Trigonal CdAsP from first principles

This crystal was derived from HgAsP (Cm) by replacing Hg by Cd.

We optimised the atoms and lattice with plane-wave PBEsol in our DFT code, keeping the symmetry. For comparison we relaxed it with r2SCAN (VASP) and vdW-DF3-opt2 (Quantum ESPRESSO).

Computing times, on virtual CPUs of a shared AMD EPYC server
Method | k-points | One run
PBEsol (our DFT code) | 13×13×6 | 50 s on 1 CPU
vdW-DF3-opt2 (Quantum ESPRESSO) | 13×13×6 | not given
r2SCAN (VASP) | 13×13×6 | not given
HISS (our DFT code) | 8×8×3 | 65 s on 1 CPU
HSE06 (VASP) | 8×8×3 | not given
One run is the wall time to compute the 3-atom cell from scratch, at fixed geometry with those k-points, plus any analysis of its bands, orbitals and charges, which differs between methods.

The cell's proportions changed by 56% as it relaxed. The formation energy's elemental references include orthorhombic P. vdW-DF3-opt2 is a nonlocal van der Waals functional of the third generation, whose exchange and kernel were fitted together to molecular dimers.

Property | Method and value
Formation energy (eV/atom) | PBEsol gives 0.108, r2SCAN gives 0.145, vdW-DF3-opt2 gives 0.116
Volume per atom (Å³) | PBEsol gives 19.65, r2SCAN gives 20.40, vdW-DF3-opt2 gives 20.78
Bulk modulus (GPa) | PBEsol gives 63, r2SCAN gives 55
Shear modulus (GPa) | PBEsol gives 23, r2SCAN gives 20
Debye temperature from elasticity (K) | PBEsol gives 241, r2SCAN gives 224
Highest TO phonon at Γ (cm⁻¹) | PBEsol gives 290, r2SCAN gives 285

It has no band gap in PBEsol. The machine-learned potential MACE-MPA-0 has no result, as it relaxes the crystal to another structure.

At 0 K, PBEsol finds no imaginary vibration at the zone centre. In PBEsol it is unstable against its elements.

The crystal is trigonal (P3m1). Its primitive cell in JSON:
{"lattice_angstrom": [[3.0762, -1.795, 0.4488], [3.0762, 1.795, 0.4488], [-0.7627, 0.0, 5.2257]], "species": ["P", "As", "Cd"], "fractional": [[0.5639, 0.5639, 0.3628], [0.2306, 0.2306, 0.6206], [0.8972, 0.8972, 0.0106]]}

Cd has 3 As at 2.92 and 3 P at 2.79 Å.